Relaxed structures: SnO

In a sheet of SnO, every Sn atom was replaced by Zn or Pb. Each began in the structure of SnO, and the atoms and the in-plane lattice relaxed within its symmetry.

A sheet of PbO, held on the lattice of SnO, relaxed in PBE (GPAW):
4
Lattice="0 3.8336 0 -3.8336 0 0 0 0 15.3202" pbc="T T F"
Pb 0 1.917 6.392
O 0 0 7.66
O -1.917 1.917 7.66
Pb -1.917 0 8.929
